Relaxed structures: C14H4S12

In C14H4S12, every S atom was replaced by Se or Te. Each began in the structure of C14H4S12, and the atoms and the lattice relaxed within its symmetry.

C14H4Se12 (P-1), relaxed in rVV10:
{"group": "P-1", "cell": {"a": 6.5, "b": 6.541, "c": 12.965, "alpha": 78.1, "beta": 75.52, "gamma": 81.3}, "sites": [["C", "2i", 0.009, 0.8564, 0.3153], ["C", "2i", 0.0171, 0.9093, 0.981], ["C", "2i", 0.0332, 0.6755, 0.2777], ["C", "2i", 0.2497, 0.5072, 0.5243], ["C", "2i", 0.2729, 0.3285, 0.4867], ["C", "2i", 0.3882, 0.1026, 0.8819], ["C", "2i", 0.422, 0.8457, 0.1809], ["H", "2i", 0.2671, 0.6597, 0.4713], ["H", "2i", 0.3098, 0.3253, 0.4001], ["Se", "2i", 0.1785, 0.5218, 0.6768], ["Se", "2i", 0.1994, 0.2814, 0.9764], ["Se", "2i", 0.2354, 0.0567, 0.5777], ["Se", "2i", 0.2459, 0.0219, 0.2795], ["Se", "2i", 0.2809, 0.84, 0.883], ["Se", "2i", 0.3036, 0.5872, 0.1879]]}

C14H4Te12 (P-1), relaxed in rVV10:
{"group": "P-1", "cell": {"a": 6.884, "b": 6.9, "c": 14.139, "alpha": 104.09, "beta": 98.05, "gamma": 100.64}, "sites": [["C", "2i", 0.0846, 0.9961, 0.9817], ["C", "2i", 0.1025, 0.719, 0.1207], ["C", "2i", 0.146, 0.3229, 0.3204], ["C", "2i", 0.1461, 0.596, 0.1772], ["C", "2i", 0.3138, 0.3046, 0.2842], ["C", "2i", 0.3498, 0.2549, 0.5223], ["C", "2i", 0.4857, 0.768, 0.5151], ["H", "2i", 0.3353, 0.7241, 0.4681], ["H", "2i", 0.3593, 0.3197, 0.6021], ["Te", "2i", 0.0392, 0.485, 0.7218], ["Te", "2i", 0.0551, 0.1909, 0.4347], ["Te", "2i", 0.1651, 0.1613, 0.8784], ["Te", "2i", 0.2861, 0.8142, 0.0214], ["Te", "2i", 0.4087, 0.4698, 0.1825], ["Te", "2i", 0.4915, 0.8801, 0.6701]]}

C14H4Se12 (P-1), held on the lattice of C14H4S12, relaxed in r2SCAN+D3(BJ):
{"group": "P-1", "cell": {"a": 6.161, "b": 6.376, "c": 12.196, "alpha": 78.9, "beta": 76.02, "gamma": 82.32}, "sites": [["C", "2i", 0.0092, 0.6639, 0.2788], ["C", "2i", 0.0196, 0.148, 0.6844], ["C", "2i", 0.0196, 0.9059, 0.9812], ["C", "2i", 0.2573, 0.5211, 0.5097], ["C", "2i", 0.2846, 0.3355, 0.473], ["C", "2i", 0.3967, 0.1049, 0.8821], ["C", "2i", 0.4023, 0.8438, 0.1799], ["H", "2i", 0.2697, 0.6736, 0.4522], ["H", "2i", 0.3184, 0.3267, 0.3827], ["Se", "2i", 0.2001, 0.2906, 0.974], ["Se", "2i", 0.2002, 0.5436, 0.6672], ["Se", "2i", 0.2156, 0.0317, 0.2731], ["Se", "2i", 0.2651, 0.066, 0.5707], ["Se", "2i", 0.2863, 0.5819, 0.1842], ["Se", "2i", 0.2937, 0.837, 0.8827]]}

C14H4Se12 (P-1), held on the lattice of C14H4S12, relaxed in rVV10:
{"group": "P-1", "cell": {"a": 6.185, "b": 6.335, "c": 12.159, "alpha": 79.16, "beta": 77.33, "gamma": 82.12}, "sites": [["C", "2i", 0.01, 0.6616, 0.2773], ["C", "2i", 0.0186, 0.1486, 0.6853], ["C", "2i", 0.0192, 0.9048, 0.9811], ["C", "2i", 0.2559, 0.5266, 0.511], ["C", "2i", 0.2834, 0.3393, 0.4735], ["C", "2i", 0.3969, 0.1057, 0.8817], ["C", "2i", 0.4054, 0.8421, 0.1808], ["H", "2i", 0.2678, 0.6816, 0.4541], ["H", "2i", 0.3175, 0.3302, 0.3827], ["Se", "2i", 0.2, 0.5493, 0.6706], ["Se", "2i", 0.2023, 0.294, 0.9766], ["Se", "2i", 0.2178, 0.0335, 0.2752], ["Se", "2i", 0.2636, 0.0635, 0.5711], ["Se", "2i", 0.2878, 0.5759, 0.1831], ["Se", "2i", 0.2936, 0.8312, 0.883]]}
